Relaxed structures: GaAlSb2

In GaAlSb2, every Ga atom was replaced by B or In. Each began in the structure of GaAlSb2, and the atoms and the lattice relaxed within its symmetry.

BAlSb2 (P-4m2), relaxed in PBE (GPAW):
{"group": "P-4m2", "cell": {"a": 4.021, "c": 5.907}, "sites": [["Al", "1a", 0, 0, 0], ["B", "1c", 0.5, 0.5, 0.5], ["Sb", "2g", 0, 0.5, 0.7133]]}

InAlSb2 (P-4m2), held on the lattice of GaAlSb2, relaxed in PBE (GPAW):
{"group": "P-4m2", "cell": {"a": 4.4, "c": 6.195}, "sites": [["Al", "1a", 0, 0, 0], ["In", "1c", 0.5, 0.5, 0.5], ["Sb", "2g", 0, 0.5, 0.7679]]}
